Relaxed structures: Ge

The amount of Ta in Ge was varied, by putting it in place of one Ge atom (site 2 of 2) in cells of 48, 24 and 12 atoms. In each cell the atoms and the lattice relaxed.

Ta substituting for Ge (site 2 of 2) in Ge (P43212), 2.08% Ta, relaxed in r2SCAN:
48
Lattice="5.9884 6.0064 -7.1163 5.8953 -6.0295 7.0182 6.0116 -5.9734 -7.0687" pbc="T T T"
Ge 11.482 -0.568 -10.691
Ge 10.996 -2.283 -8.996
Ge 8.125 1.046 -8.859
Ge 8.439 3.556 -8.904
Ge 8.539 -2.398 -8.76
Ge 12.444 -5.492 -7.194
Ge 12.735 -2.009 -7.237
Ge 6.75 4.129 -7.174
Ge 6.48 -5.397 -7.132
Ge 9.964 -5.329 -7.118
Ge 15.886 -5.261 -7.142
Ge 6.41 0.624 -7.079
Ge 9.911 0.78 -7.128
Ta 7.512 -1.612 -6.504
Ge 12.916 -3.78 -5.466
Ge 15.635 -7.04 -5.373
Ge 9.372 -3.645 -5.4
Ge 15.381 -3.582 -5.381
Ge 6.94 2.38 -5.441
Ge 9.735 -7.048 -5.299
Ge 6.861 -3.773 -5.331
Ge 9.793 -1.036 -5.33
Ge 9.421 2.459 -5.34
Ge 11.166 -4.02 -3.69
Ge 5.221 1.956 -3.674
Ge 13.885 -6.807 -3.572
Ge 7.866 -0.849 -3.605
Ge 5.41 -0.535 -3.631
Ge 7.974 -6.793 -3.533
Ge 11.413 -6.529 -3.543
Ge 5.183 -4.112 -3.532
Ge 11.396 -0.444 -3.529
Ge 8.411 -2.527 -1.85
Ge 4.936 -2.258 -1.866
Ge 10.882 -2.27 -1.91
Ge 8.143 1.031 -1.868
Ge 8.596 -8.456 -1.768
Ge 8.124 -4.996 -1.802
Ge 2.204 1.084 -1.786
Ge 11.179 -8.148 -1.612
Ge 6.421 -5.535 -0.054
Ge 6.706 -1.997 -0.12
Ge 9.847 -5.249 -0.03
Ge 9.598 -7.092 1.68
Ge 6.89 -3.78 1.661
Ge 9.356 -3.539 1.69
Ge 7.877 -6.765 3.503
Ge 5.179 -3.943 3.519

Ta substituting for Ge (site 2 of 2) in Ge (P43212), 2.08% Ta, relaxed in PBEsol:
48
Lattice="5.9825 6.013 -6.9853 5.8442 -5.9862 6.893 5.9556 -5.9126 -6.924" pbc="T T T"
Ge 11.408 -0.596 -10.478
Ge 8.07 1.161 -8.818
Ge 10.901 -2.248 -8.729
Ge 8.425 -2.279 -8.509
Ge 12.373 -5.359 -7.053
Ge 9.889 -5.237 -7.062
Ge 15.773 -5.175 -7.068
Ge 9.881 0.896 -7.092
Ge 6.43 -5.317 -7.015
Ge 12.674 -1.904 -7.019
Ge 6.432 0.674 -6.993
Ge 6.773 4.164 -6.967
Ta 7.367 -1.582 -6.198
Ge 9.8 -0.976 -5.361
Ge 9.691 -6.985 -5.262
Ge 15.544 -6.981 -5.331
Ge 12.824 -3.697 -5.275
Ge 9.258 -3.576 -5.323
Ge 6.932 2.382 -5.273
Ge 15.293 -3.565 -5.238
Ge 9.413 2.471 -5.219
Ge 6.72 -3.773 -5.128
Ge 5.439 -0.592 -3.657
Ge 13.776 -6.745 -3.556
Ge 11.023 -3.957 -3.567
Ge 7.913 -0.823 -3.561
Ge 7.908 -6.744 -3.528
Ge 11.319 -0.411 -3.463
Ge 5.199 1.898 -3.532
Ge 11.303 -6.465 -3.429
Ge 5.069 -4.159 -3.315
Ge 8.042 -4.9 -1.854
Ge 2.167 1.142 -1.852
Ge 8.072 1.118 -1.916
Ge 2.434 -2.365 -1.771
Ge 4.922 -2.191 -1.78
Ge 10.837 -2.207 -1.796
Ge 8.554 -8.326 -1.691
Ge 8.374 -2.442 -1.747
Ge 11.136 -8.023 -1.413
Ge 6.387 -5.427 -0.059
Ge 9.806 -5.167 -0.124
Ge 6.671 -1.924 -0.011
Ge 9.564 -7.092 1.506
Ge 6.846 -3.743 1.733
Ge 9.317 -3.538 1.674
Ge 7.818 -6.692 3.335
Ge 5.12 -3.91 3.578

Ta substituting for Ge (site 2 of 2) in Ge (P43212), 2.08% Ta, relaxed in HSE06:
48
Lattice="5.9862 6.0079 -7.0441 5.8805 -6.0213 6.9446 5.9996 -5.9605 -6.9932" pbc="T T T"
Ge 11.464 -0.583 -10.584
Ge 10.975 -2.281 -8.864
Ge 8.118 1.08 -8.819
Ge 8.518 -2.377 -8.669
Ge 12.429 -5.461 -7.12
Ge 6.475 -5.369 -7.051
Ge 9.951 -5.3 -7.084
Ge 15.865 -5.248 -7.113
Ge 12.725 -1.983 -7.123
Ge 9.907 0.811 -7.093
Ge 6.764 4.151 -7.059
Ge 6.422 0.653 -7.017
Ta 7.444 -1.616 -6.415
Ge 15.613 -7.039 -5.364
Ge 12.899 -3.762 -5.366
Ge 9.728 -7.038 -5.283
Ge 9.341 -3.632 -5.345
Ge 15.363 -3.583 -5.326
Ge 9.796 -1.04 -5.33
Ge 6.949 2.386 -5.344
Ge 9.425 2.465 -5.276
Ge 6.832 -3.767 -5.211
Ge 13.855 -6.791 -3.575
Ge 11.132 -4.012 -3.61
Ge 7.868 -0.857 -3.601
Ge 5.413 -0.554 -3.618
Ge 5.216 1.932 -3.601
Ge 7.954 -6.785 -3.534
Ge 11.383 -6.519 -3.494
Ge 11.371 -0.436 -3.497
Ge 5.146 -4.137 -3.433
Ge 8.124 1.054 -1.9
Ge 8.095 -4.968 -1.827
Ge 8.399 -2.506 -1.814
Ge 2.445 -2.427 -1.778
Ge 4.924 -2.243 -1.813
Ge 10.865 -2.242 -1.846
Ge 2.187 1.095 -1.813
Ge 8.589 -8.428 -1.741
Ge 11.159 -8.11 -1.521
Ge 6.412 -5.514 -0.051
Ge 9.842 -5.237 -0.078
Ge 6.698 -1.974 -0.072
Ge 9.59 -7.104 1.6
Ge 6.881 -3.775 1.689
Ge 9.345 -3.547 1.672
Ge 7.85 -6.757 3.41
Ge 5.164 -3.937 3.541

Ta substituting for Ge (site 2 of 2) in Ge (P43212), 4.17% Ta, relaxed in r2SCAN:
24
Lattice="-5.9381 6.0611 0.0391 -5.9313 -6.0544 0.1548 -0.1122 -6.1275 6.9471" pbc="T T T"
Ge -5.514 0.627 0.109
Ta -4.549 -1.695 0.668
Ge -2.167 -1.142 1.7
Ge -5.041 2.425 1.718
Ge -5.132 -3.888 1.83
Ge -2.629 -3.72 1.807
Ge -8.24 -1.145 1.761
Ge -8.501 -3.633 1.891
Ge -6.524 -0.548 3.437
Ge -4.068 -6.922 3.546
Ge -4.062 -0.905 3.456
Ge -6.799 -4.223 3.599
Ge -6.729 2.014 3.559
Ge -6.551 -6.698 3.743
Ge -9.79 -4.981 5.242
Ge -3.926 -5.045 5.226
Ge -6.99 -2.318 5.159
Ge -3.439 -2.548 5.258
Ge -9.447 -2.466 5.421
Ge -6.8 -8.361 5.633
Ge -2.138 -5.372 6.911
Ge -5.26 -1.972 6.894
Ge -11.509 -5.576 6.991
Ge -8.09 -5.429 7.022

Ta substituting for Ge (site 2 of 2) in Ge (P43212), 4.17% Ta, relaxed in PBEsol:
24
Lattice="-5.8225 5.9964 -0.0049 -5.9603 -6.1322 0.1202 -0.1429 -6.1432 6.7058" pbc="T T T"
Ta -4.695 -1.761 0.907
Ge -7.995 -1.369 1.396
Ge -2.116 -1.175 1.411
Ge -2.681 -3.705 1.741
Ge -4.98 2.35 1.709
Ge -8.471 -3.825 1.78
Ge -5.231 -4.039 1.898
Ge -9.929 -1.072 3.209
Ge -6.388 -0.696 3.199
Ge -3.869 -0.91 3.35
Ge -6.696 1.857 3.512
Ge -6.618 -6.921 3.581
Ge -6.922 -4.435 3.659
Ge -3.969 -5.012 4.747
Ge -9.75 -4.951 4.897
Ge -6.998 -2.343 5.003
Ge -3.347 -2.572 5.147
Ge -3.654 -8.407 5.305
Ge -6.755 -8.486 5.612
Ge -2.099 -5.35 6.445
Ge -8.011 -5.455 6.626
Ge -11.388 -5.696 6.67
Ge -5.529 -5.57 6.695
Ge -5.236 -2.027 6.703

Ta substituting for Ge (site 2 of 2) in Ge (P43212), 4.17% Ta, relaxed in HSE06:
24
Lattice="-5.9073 6.0236 0.0199 -5.9424 -6.0585 0.1586 -0.1249 -6.1244 6.9254" pbc="T T T"
Ge -5.491 0.607 0.079
Ta -4.533 -1.695 0.748
Ge -8.218 -1.197 1.698
Ge -2.126 -1.152 1.675
Ge -5.039 2.402 1.709
Ge -5.159 -3.909 1.844
Ge -2.65 -3.732 1.808
Ge -8.511 -3.681 1.88
Ge -4.034 -0.93 3.444
Ge -6.502 -0.585 3.383
Ge -4.074 -6.932 3.505
Ge -6.828 -4.257 3.612
Ge -6.715 1.975 3.553
Ge -6.546 -6.725 3.745
Ge -6.984 -2.327 5.137
Ge -9.807 -4.989 5.192
Ge -3.944 -5.034 5.157
Ge -3.413 -2.557 5.245
Ge -9.444 -2.472 5.409
Ge -6.796 -8.37 5.662
Ge -2.151 -5.384 6.848
Ge -5.246 -1.993 6.864
Ge -11.501 -5.609 6.951
Ge -8.087 -5.453 6.957

Ta substituting for Ge (site 2 of 2) in Ge (P43212), 8.33% Ta, relaxed in r2SCAN:
12
Lattice="5.63 0.0004 0.0067 -0.0007 6.5937 -0.0705 0.0071 -0.0992 6.2604" pbc="T T T"
Ge 1.944 0.704 0.026
Ge 4.623 0.705 0.031
Ta 0.469 5.147 0.669
Ge 3.284 4.395 0.931
Ge 0.472 2.567 1.078
Ge 3.288 2.084 1.926
Ge 1.962 5.843 2.812
Ge 4.608 5.849 2.816
Ge 1.719 1.721 3.958
Ge 4.863 1.725 3.961
Ge 1.944 4.188 4.788
Ge 4.633 4.191 4.792

Ta substituting for Ge (site 2 of 2) in Ge (P43212), 8.33% Ta, relaxed in PBEsol:
12
Lattice="5.5914 0.0003 0.0013 -0.0007 6.5547 -0.0681 0.0011 -0.0966 6.2309" pbc="T T T"
Ge 1.932 0.655 0.005
Ge 4.592 0.656 0.006
Ta 0.465 5.098 0.677
Ge 3.261 4.367 0.924
Ge 0.466 2.525 1.129
Ge 3.262 2.038 1.883
Ge 1.935 5.854 2.792
Ge 4.587 5.855 2.793
Ge 1.716 1.734 3.946
Ge 4.809 1.735 3.946
Ge 1.923 4.188 4.768
Ge 4.601 4.189 4.769

Ta substituting for Ge (site 2 of 2) in Ge (P43212), 8.33% Ta, relaxed in HSE06:
12
Lattice="5.6119 -0.0001 0.0012 -0.0011 6.5882 -0.0537 0.001 -0.083 6.2668" pbc="T T T"
Ta 0.467 5.137 0.709
Ge 0.468 2.546 0.976
Ge 3.273 4.364 0.969
Ge 3.273 2.032 1.954
Ge 1.958 5.872 2.825
Ge 4.588 5.872 2.827
Ge 1.706 1.789 4.004
Ge 4.843 1.791 4.004
Ge 1.948 4.244 4.824
Ge 4.599 4.244 4.825
Ge 1.97 0.549 6.251
Ge 4.579 0.549 6.252
